Cd3ZnS3Te (Pm)

The starting structure is that of CdS (P6_3mc), with 1/4 of the S replaced by Te and 1/4 of the Cd replaced by Zn in one ordered arrangement.

The geometry is from PBEsol (GPAW, 550 eV cutoff) under symmetry constraints. Single-point runs followed with the hybrid HSE06 (VASP). Values from the machine-learned potential PET-MAD-S 1.6 and r2SCAN (GPAW) follow a separate relaxation.

Computing times, on virtual CPUs of a shared Intel Xeon server
Method | k-points | One run
PBEsol (GPAW) | 4×6×4 | 3.3 min on 2 CPUs
r2SCAN (GPAW) | 4×6×4 | 4.5 min on 8 CPUs
HLE17 (VASP) | 4×6×4 | not given
HSEsol (VASP) | 2×4×2 | not given
HSE06 (VASP) | 2×4×2 | not given
PET-MAD-S 1.6 | n/a | under 1 s on 1 CPU
One run is the wall time to compute the 8-atom cell from scratch, at fixed geometry with those k-points, plus any analysis of its bands, orbitals and charges, which differs between methods.

Spin-orbit coupling is left out of the properties listed below, though the crystal holds Te. The formation energy's elemental references include the S8 molecule.

The crystal is monoclinic (Pm). Its primitive cell in POSCAR format:
Cd3ZnS3Te
1.0
6.7666 0 -0.0305
0 4.1699 0
-0.0326 0 7.1701
S Zn Cd Te
3 1 3 1
Direct
0.145 0 0.8398
0.1144 0.5 0.325
0.6151 0 0.1556
0.4877 0 0.8559
0.0319 0.5 0.6686
0.4875 0.5 0.3137
0.9899 0 0.1606
0.6205 0.5 0.6807

Zn has 2 S at 2.31 to 2.32 and 2 Te at 2.60 Å.

At 0 K, PBEsol finds no imaginary vibration at the zone centre.

Property | Method and value
Band gap (eV) | PBEsol gives 0.75, HSE06 gives 1.83, r2SCAN gives 1.25
Formation energy (eV/atom) | PBEsol gives −0.592, PET-MAD-S 1.6 gives −0.785
Volume per atom (Å³) | PBEsol gives 25.29, PET-MAD-S 1.6 gives 26.03, r2SCAN gives 25.96
Bulk modulus (GPa) | PBEsol gives 59, PET-MAD-S 1.6 gives 56, r2SCAN gives 58
Shear modulus (GPa) | PBEsol gives 19, PET-MAD-S 1.6 gives 16, r2SCAN gives 19
Debye temperature from elasticity (K) | PBEsol gives 218, PET-MAD-S 1.6 gives 205, r2SCAN gives 219

In PBEsol the gap is direct; the valence edge is mainly Te p and S p; the conduction edge is mainly Cd s and S s.